Relaxed structures: Y10In3Te3

One point defect at a time was put into Y10In3Te3: Te-on-Y antisite (next to 3 In, 2 Te and 10 Y); In vacancy; In-on-Te antisite. The perfect cell has 32 atoms. Its lattice was held, and the atoms relaxed.

Y10In3Te3 (P-62m), relaxed in r2SCAN:
{"group": "P-62m", "cell": {"a": 8.992, "c": 6.461}, "sites": [["In", "3f", 0, 0.3916, 0], ["Te", "3g", 0, 0.612, 0.5], ["Y", "3f", 0, 0.7599, 0], ["Y", "3g", 0, 0.2441, 0.5], ["Y", "4h", "1/3", "2/3", 0.2484]]}

Y10In3Te3 (P-62m), relaxed in PBEsol:
{"group": "P-62m", "cell": {"a": 8.892, "c": 6.33}, "sites": [["In", "3f", 0, 0.6072, 0], ["Te", "3g", 0, 0.3891, 0.5], ["Y", "3f", 0, 0.2395, 0], ["Y", "3g", 0, 0.7563, 0.5], ["Y", "4h", "1/3", "2/3", 0.2498]]}

Y10In3Te3 (P-62m), relaxed in r2SCAN+D3(BJ)-ATM:
{"group": "P-62m", "cell": {"a": 8.957, "c": 6.422}, "sites": [["In", "3f", 0, 0.3918, 0], ["Te", "3g", 0, 0.6118, 0.5], ["Y", "3f", 0, 0.7601, 0], ["Y", "3g", 0, 0.2439, 0.5], ["Y", "4h", "1/3", "2/3", 0.2487]]}

A neutral Te-on-Y antisite (next to 3 In, 2 Te and 10 Y) in Y10In3Te3 (P-62m), 32-atom cell, relaxed in r2SCAN:
{"group": "Amm2", "cell": {"a": 12.922, "b": 15.574, "c": 8.992}, "sites": [["In", "2a", 0, 0, 0.6178], ["In", "2b", 0.5, 0, 0.6167], ["In", "4d", 0, 0.1937, 0.1941], ["In", "4e", 0.5, 0.195, 0.2002], ["Te", "2a", 0, 0, 0.1253], ["Te", "4c", 0.2597, 0, 0.3954], ["Te", "8f", 0.2515, 0.192, 0.8116], ["Y", "2b", 0.5, 0, 0.2517], ["Y", "4c", 0.2529, 0, 0.7504], ["Y", "4d", 0, 0.1306, 0.8671], ["Y", "4e", 0.5, 0.1216, 0.883], ["Y", "8f", 0.1248, 0.1651, 0.5038], ["Y", "8f", 0.2464, 0.1238, 0.1317], ["Y", "8f", 0.3755, 0.1689, 0.5049]]}

A neutral Te-on-Y antisite (next to 3 In, 2 Te and 10 Y) in Y10In3Te3 (P-62m), 32-atom cell, relaxed in PBEsol:
{"group": "Amm2", "cell": {"a": 12.66, "b": 15.401, "c": 8.892}, "sites": [["In", "2a", 0, 0, 0.6166], ["In", "2b", 0.5, 0, 0.6128], ["In", "4d", 0, 0.195, 0.1953], ["In", "4e", 0.5, 0.1957, 0.2], ["Te", "2a", 0, 0, 0.1413], ["Te", "4c", 0.2612, 0, 0.3965], ["Te", "8f", 0.2514, 0.1928, 0.8102], ["Y", "2b", 0.5, 0, 0.2474], ["Y", "4c", 0.2512, 0, 0.7512], ["Y", "4d", 0, 0.1284, 0.8713], ["Y", "4e", 0.5, 0.1209, 0.8825], ["Y", "8f", 0.1256, 0.1647, 0.5028], ["Y", "8f", 0.246, 0.1227, 0.1299], ["Y", "8f", 0.3748, 0.1693, 0.5042]]}

A neutral Te-on-Y antisite (next to 3 In, 2 Te and 10 Y) in Y10In3Te3 (P-62m), 32-atom cell, relaxed in r2SCAN+D3(BJ)-ATM:
{"group": "Amm2", "cell": {"a": 12.845, "b": 15.515, "c": 8.957}, "sites": [["In", "2a", 0, 0, 0.6176], ["In", "2b", 0.5, 0, 0.6161], ["In", "4d", 0, 0.1938, 0.1942], ["In", "4e", 0.5, 0.1951, 0.2002], ["Te", "2a", 0, 0, 0.1273], ["Te", "4c", 0.2596, 0, 0.3957], ["Te", "8f", 0.2514, 0.1921, 0.8114], ["Y", "2b", 0.5, 0, 0.2507], ["Y", "4c", 0.2526, 0, 0.7509], ["Y", "4d", 0, 0.1304, 0.8675], ["Y", "4e", 0.5, 0.1214, 0.8831], ["Y", "8f", 0.1249, 0.165, 0.5037], ["Y", "8f", 0.2463, 0.1235, 0.1314], ["Y", "8f", 0.3753, 0.1689, 0.5048]]}

A neutral In vacancy in Y10In3Te3 (P-62m), 32-atom cell, relaxed in r2SCAN:
{"group": "Amm2", "cell": {"a": 12.922, "b": 15.574, "c": 8.992}, "sites": [["In", "2b", 0.5, 0, 0.6082], ["In", "4d", 0, 0.1942, 0.1947], ["In", "4e", 0.5, 0.1955, 0.1971], ["Te", "4c", 0.2423, 0, 0.3919], ["Te", "8f", 0.2468, 0.1938, 0.8067], ["Y", "2a", 0, 0, 0.2333], ["Y", "2b", 0.5, 0, 0.2414], ["Y", "4c", 0.2582, 0, 0.7542], ["Y", "4d", 0, 0.1196, 0.872], ["Y", "4e", 0.5, 0.1207, 0.88], ["Y", "8f", 0.1252, 0.1678, 0.5021], ["Y", "8f", 0.2493, 0.1222, 0.123], ["Y", "8f", 0.3753, 0.1674, 0.5007]]}

A neutral In vacancy in Y10In3Te3 (P-62m), 32-atom cell, relaxed in PBEsol:
{"group": "Amm2", "cell": {"a": 12.66, "b": 15.401, "c": 8.892}, "sites": [["In", "2b", 0.5, 0, 0.6074], ["In", "4d", 0, 0.1952, 0.195], ["In", "4e", 0.5, 0.1961, 0.1977], ["Te", "4c", 0.245, 0, 0.3913], ["Te", "8f", 0.2474, 0.1946, 0.8062], ["Y", "2a", 0, 0, 0.2347], ["Y", "2b", 0.5, 0, 0.2411], ["Y", "4c", 0.2569, 0, 0.7545], ["Y", "4d", 0, 0.1198, 0.8734], ["Y", "4e", 0.5, 0.1203, 0.8804], ["Y", "8f", 0.1254, 0.1667, 0.5019], ["Y", "8f", 0.2489, 0.1219, 0.1222], ["Y", "8f", 0.3746, 0.1674, 0.5009]]}

A neutral In vacancy in Y10In3Te3 (P-62m), 32-atom cell, relaxed in r2SCAN+D3(BJ)-ATM:
{"group": "Amm2", "cell": {"a": 12.845, "b": 15.515, "c": 8.957}, "sites": [["In", "2b", 0.5, 0, 0.6081], ["In", "4d", 0, 0.1943, 0.1946], ["In", "4e", 0.5, 0.1956, 0.1972], ["Te", "4c", 0.2428, 0, 0.3919], ["Te", "8f", 0.2469, 0.194, 0.8067], ["Y", "2a", 0, 0, 0.2334], ["Y", "2b", 0.5, 0, 0.2412], ["Y", "4c", 0.2577, 0, 0.7545], ["Y", "4d", 0, 0.1193, 0.8718], ["Y", "4e", 0.5, 0.1206, 0.8802], ["Y", "8f", 0.1251, 0.1674, 0.5022], ["Y", "8f", 0.2493, 0.122, 0.1227], ["Y", "8f", 0.3752, 0.1674, 0.5007]]}

A neutral In-on-Te antisite in Y10In3Te3 (P-62m), 32-atom cell, relaxed in r2SCAN:
{"group": "Amm2", "cell": {"a": 12.922, "b": 15.574, "c": 8.992}, "sites": [["In", "2a", 0, 0, 0.4007], ["In", "4c", 0.247, 0, 0.6062], ["In", "8f", 0.253, 0.1964, 0.1946], ["Te", "2b", 0.5, 0, 0.3882], ["Te", "4d", 0, 0.1943, 0.805], ["Te", "4e", 0.5, 0.1946, 0.8055], ["Y", "2a", 0, 0, 0.7594], ["Y", "2b", 0.5, 0, 0.7576], ["Y", "4c", 0.2467, 0, 0.2385], ["Y", "4d", 0, 0.1179, 0.1261], ["Y", "4e", 0.5, 0.1216, 0.1209], ["Y", "8f", 0.1269, 0.1676, 0.498], ["Y", "8f", 0.252, 0.1193, 0.8795], ["Y", "8f", 0.375, 0.1651, 0.5003]]}

A neutral In-on-Te antisite in Y10In3Te3 (P-62m), 32-atom cell, relaxed in PBEsol:
{"group": "Amm2", "cell": {"a": 12.66, "b": 15.401, "c": 8.892}, "sites": [["In", "2b", 0.5, 0, 0.402], ["In", "4c", 0.2542, 0, 0.6049], ["In", "8f", 0.2467, 0.197, 0.1953], ["Te", "2a", 0, 0, 0.3886], ["Te", "4d", 0, 0.1955, 0.8049], ["Te", "4e", 0.5, 0.1945, 0.8043], ["Y", "2a", 0, 0, 0.7579], ["Y", "2b", 0.5, 0, 0.761], ["Y", "4c", 0.2514, 0, 0.2376], ["Y", "4d", 0, 0.1215, 0.1203], ["Y", "4e", 0.5, 0.1182, 0.1257], ["Y", "8f", 0.1244, 0.1644, 0.5006], ["Y", "8f", 0.248, 0.119, 0.8798], ["Y", "8f", 0.3736, 0.1686, 0.498]]}

A neutral In-on-Te antisite in Y10In3Te3 (P-62m), 32-atom cell, relaxed in r2SCAN+D3(BJ)-ATM:
{"group": "Amm2", "cell": {"a": 12.845, "b": 15.515, "c": 8.957}, "sites": [["In", "2a", 0, 0, 0.4007], ["In", "4c", 0.2469, 0, 0.606], ["In", "8f", 0.253, 0.1965, 0.1948], ["Te", "2b", 0.5, 0, 0.3884], ["Te", "4d", 0, 0.1944, 0.8049], ["Te", "4e", 0.5, 0.1948, 0.8054], ["Y", "2a", 0, 0, 0.7597], ["Y", "2b", 0.5, 0, 0.7579], ["Y", "4c", 0.2471, 0, 0.2383], ["Y", "4d", 0, 0.1179, 0.1259], ["Y", "4e", 0.5, 0.1215, 0.1207], ["Y", "8f", 0.1268, 0.1676, 0.498], ["Y", "8f", 0.252, 0.1191, 0.8797], ["Y", "8f", 0.3751, 0.165, 0.5003]]}
